Computed properties of Ba2NiO3F (P4/nmm)

Ba2NiO3F was derived from Sr2NiO3Cl (P4/nmm) by replacing Cl by F, then replacing Sr by Ba.

Method
r2SCAN: meta-GGA DFT, gave the structure
HSE06: hybrid DFT, relaxed for itself
PBEsol: plane-wave DFT, relaxed for itself
PET-OMat-S: machine-learned potential, relaxed for itself

Computing times, on virtual CPUs of a shared AMD EPYC server
Method | k-points | One run
r2SCAN | 9×9×3 | 2 min on 1 CPU
PBEsol | 9×9×3 | 72 s on 1 CPU
r2SCAN+rVV10 | 9×9×3 | 68 s on 2 CPUs
HSE06 | 9×9×3 | 71 s on 16 CPUs
PET-OMat-S | n/a | under 1 s on 1 CPU
PBEsol+DMFT (w2dynamics) | 10×10×2 | not given
One run is the wall time to compute the 14-atom cell from scratch, at fixed geometry with those k-points, plus any analysis of its bands, orbitals and charges, which differs between methods. DMFT's k-points and times are for primitive cells, which can have fewer atoms, and one run covers its bands and all the iterations of its loop.

r2SCAN tends to overstate a metal's moments. HSE06 tends to make a metal's bands too wide and its moments too large, so a GGA is often nearer to measurement. The density of states is a broadened average over interpolated bands, and can be 20% or more from the value at the Fermi level itself. Bulk Ba2NiO3F was computed with parallel spins. At its relaxed geometry under PBEsol, the lower of two antiparallel starts ends within 15 meV per magnetic atom, so the true order is left open. That test may not hold for r2SCAN, which finds much larger moments.

Structure
Tetragonal, P4/nmm (No. 129, origin choice 1), with a = 3.884 Å, c = 14.179 Å
O 2c (0, 1/2, 0.0896), 4f (0, 0, 0.2468)
F 2c (0, 1/2, 0.4284)
Ni 2c (0, 1/2, 0.2250)
Ba 2c (1/2, 0, 0.1039), 2c (1/2, 0, 0.3761)

Properties
Property | r2SCAN | HSE06 | PBEsol | PET-OMat-S
Formation energy (eV/atom) | −2.534 | −2.381 | −2.323 | n/a
Spin moment per atom (μB) | 0.14 | 0.14 | 0.13 | n/a
Volume per atom (Å³) | 15.28 | 15.29 | 14.84 | 16.16
Bulk modulus (GPa) | 94 | 85 | 97 | 77
Density of states within 0.4 eV of E_F (states/eV per atom) | 0.35 | 0.20 | 0.44 | n/a
Shear modulus (GPa) | 43 | 39 | 43 | 37

It has no band gap in r2SCAN, and the states at the Fermi level are mainly O p and Ni d. It has none in HSE06 either. Dynamical mean-field theory (PBEsol+DMFT in w2dynamics; U = 8.9 eV and J = 0.93 eV on Ni d; a static U of 12 eV on F p and 8 eV on O p) describes the paramagnet at 600 K. Such results depend on U and J, and some true Mott insulators stay metals. The paramagnet is a metal whose quasiparticles are damped, so its mass enhancement is rough. It has a mass enhancement of 2.7 and unscreened d moments of up to 0.9 μB.

Stability
At 0 K, PBEsol finds no imaginary vibration at the zone centre.